Crystal record: SnPbYI7 (Cm)

This crystal was built from Pb2AuI7 (P-1) by replacing 50% of the Pb by Sn in an ordered pattern, then replacing Au by Y.

The geometry is from r2SCAN (our DFT code, 500 eV cutoff) under symmetry constraints. Single-point runs followed with the hybrid HSE06 (our DFT code). Values from PBEsol (our DFT code) follow a separate relaxation.

Computing times, on virtual CPUs of a shared AMD EPYC server
Method | k-points | One run
r2SCAN (our DFT code) | 6×4×2 | 2.8 min on 1 CPU
PBEsol (our DFT code) | 6×4×2 | 1.7 min on 1 CPU
TPSS (VASP) | 6×4×2 | not given
TASK (VASP) | 6×4×2 | not given
HSE06 (our DFT code) | 3×2×1 | 83 s on 1 CPU
HSEsol (VASP) | 3×2×1 | not given
One run is the wall time to compute the 10-atom cell from scratch, at fixed geometry with those k-points, plus any analysis of its bands, orbitals and charges, which differs between methods.

The cell's proportions changed by 25% as it relaxed. Spin-orbit coupling is left out of the properties listed below, though the crystal holds I and Pb. The formation energy's elemental references include the I2 molecule.

data_SnPbYI7
_symmetry_space_group_name_H-M 'Cm'
_symmetry_Int_Tables_number 8
_cell_length_a 14.891
_cell_length_b 4.378
_cell_length_c 13.858
_cell_angle_alpha 90
_cell_angle_beta 109.72
_cell_angle_gamma 90
loop_
_atom_site_label
_atom_site_fract_x
_atom_site_fract_y
_atom_site_fract_z
I1 0.9944 0 0.4971
I2 0.9636 0 0.2013
I3 0.0367 0 0.7965
I4 0.6499 0 0.0728
I5 0.3506 0 0.9178
I6 0.7436 0 0.6245
I7 0.2484 0 0.3725
Y1 0.9994 0 0.0028
Sn1 0.6089 0 0.3936
Pb1 0.4044 0 0.6211

Band gap (eV): r2SCAN gives 2.30, HSE06 gives 2.67, PBEsol gives 1.87
Formation energy (eV/atom): r2SCAN gives −1.189, PBEsol gives −1.103
Volume per atom (Å³): r2SCAN gives 42.52, PBEsol gives 39.98
Bulk modulus (GPa): PBEsol gives 12
Harmonic-mean electron mass (m_e): r2SCAN gives 0.376, PBEsol gives 0.321
Harmonic-mean hole mass (m_e): r2SCAN gives 1.60, PBEsol gives 1.73

In r2SCAN the gap is indirect; the valence edge is mainly I p.

At 0 K, r2SCAN finds a vibration that is very soft or unstable.